Relaxed structures: Ga4Se3S

The amount of Pb in Ga4Se3S was varied, by putting it in place of one Ga atom (site 3 of 4) in cells of 72, 32 and 8 atoms. In each cell the atoms and the lattice relaxed.

Pb substituting for Ga (site 3 of 4) in Ga4Se3S (P3m1), 6.25% Pb, spin-polarized, relaxed in PBE+D3(BJ):
{"group": "P3m1", "cell": {"a": 7.544, "c": 15.743}, "sites": [["Ga", "1a", 0, 0, 0.8899], ["Ga", "1b", "1/3", "2/3", 0.4279], ["Ga", "1b", "1/3", "2/3", 0.5839], ["Ga", "3d", 0.0034, 0.5017, 0.9213], ["Ga", "3d", 0.0069, 0.5035, 0.0782], ["Ga", "3d", 0.3325, 0.1663, 0.4282], ["Ga", "3d", 0.3333, 0.1667, 0.5838], ["Pb", "1a", 0, 0, 0.0683], ["S", "1a", 0, 0, 0.6479], ["S", "3d", 0.5004, 0.0008, 0.6473], ["Se", "1a", 0, 0, 0.3529], ["Se", "1c", "2/3", "1/3", 0.1483], ["Se", "1c", "2/3", "1/3", 0.8494], ["Se", "3d", 0.1764, 0.3528, 0.8372], ["Se", "3d", 0.1775, 0.3551, 0.1608], ["Se", "3d", 0.5004, 0.0009, 0.3538]]}

Pb substituting for Ga (site 3 of 4) in Ga4Se3S (P3m1), 25% Pb, relaxed in PBE+D3(BJ) (doubtful):
8
Lattice="1.8758 -3.2816 0.0909 -3.7515 0 0 0.0001 0.4462 -16.1114" pbc="T T T"
Ga -1.378 -0.862 -14.623
Se 0.498 -1.933 -13.376
S -1.39 -0.695 -10.398
Ga -1.39 -2.851 -9.332
Ga -1.39 -2.775 -6.884
Se -1.389 -0.562 -5.772
Se -1.379 -2.575 -2.71
Pb 0.497 -1.387 -1.033
